Relaxed structures: GeO2

A uniaxial stress strained GeO2 along [001]. Positive strain is tensile. The atoms and the rest of the lattice relaxed, so that the only stress is the imposed one.

GeO2 (P42/mnm), -1% uniaxial strain along [001], relaxed in PBEsol (ABINIT):
{"group": "P4_2/mnm", "cell": {"a": 4.44, "c": 2.855}, "sites": [["Ge", "2b", 0, 0, 0.5], ["O", "4g", 0.1935, 0.8065, 0]]}

GeO2 (P42/mnm), +1% uniaxial strain along [001], relaxed in PBEsol (ABINIT):
{"group": "P4_2/mnm", "cell": {"a": 4.408, "c": 2.912}, "sites": [["Ge", "2b", 0, 0, 0.5], ["O", "4g", 0.1938, 0.8062, 0]]}

GeO2 (P42/mnm), +2% uniaxial strain along [001], relaxed in PBEsol (ABINIT):
{"group": "P4_2/mnm", "cell": {"a": 4.392, "c": 2.941}, "sites": [["Ge", "2b", 0, 0, 0.5], ["O", "4g", 0.1939, 0.8061, 0]]}

GeO2 (P42/mnm), +2% uniaxial strain along [001], other dimensions held, relaxed in PBEsol (ABINIT):
{"group": "P4_2/mnm", "cell": {"a": 4.424, "c": 2.941}, "sites": [["Ge", "2b", 0, 0, 0.5], ["O", "4g", 0.1934, 0.8066, 0]]}
